NdGdV2O6 (P4/mmm)

This crystal was modelled from LaPrV2O6 (P4/mmm; itself made from PrVO3 by substitution) by replacing Pr by Gd, then replacing La by Nd.

We optimised the atoms and lattice with plane-wave PBE, keeping the symmetry. We then ran the hybrid HSE06 on the result. For comparison we relaxed it with the machine-learned potential MACE-MPA-0.

Computing times, on virtual CPUs of a shared Intel Xeon (Granite Rapids) server
Method | k-points | One run
PBE | 8×8×4 | 96 s on 4 CPUs
HSE06 | 4×4×2 | 3.5 min on 8 CPUs
MACE-MPA-0 | n/a | under 1 s on 1 CPU
One run is the wall time to compute the 10-atom cell from scratch, at fixed geometry with those k-points, plus any analysis of its bands, orbitals and charges, which differs between methods.

A machine-learned potential finds that this structure, once disturbed, distorts and gains at least 211 meV per atom. In a related crystal, the spin moment per atom still moved on a denser k-mesh. PBE: Without U the 4f levels lie too near the Fermi level. HSE06: An open 4f shell can settle in one of several states, which need not be the lowest. Bulk NdGdV2O6 was computed with parallel spins. At its relaxed geometry under PBE, the lower of two antiparallel starts ends within 15 meV per magnetic atom, so the true order is left open.

{"space_group": "P4/mmm (No. 123)", "abc_angstrom": [3.852, 3.852, 7.694], "angles": [90, 90, 90], "sites": [["O", "1c", 0.5, 0.5, 0], ["O", "4i", 0, 0.5, 0.2559], ["O", "1d", 0.5, 0.5, 0.5], ["V", "2h", 0.5, 0.5, 0.2519], ["Nd", "1a", 0, 0, 0], ["Gd", "1b", 0, 0, 0.5]]}

At 0 K, MACE-MPA-0 finds it unstable, with imaginary vibration at the zone centre (down to 142i cm⁻¹).

Formation energy (eV/atom): PBE gives −2.782
Spin moment per atom (μB): PBE gives 1.18, HSE06 gives 1.40
Volume per atom (Å³): PBE gives 11.42, MACE-MPA-0 gives 12.11
Bulk modulus (GPa): MACE-MPA-0 gives 187

It has no band gap in PBE, and the states at the Fermi level are mainly Nd f, Gd f and V d.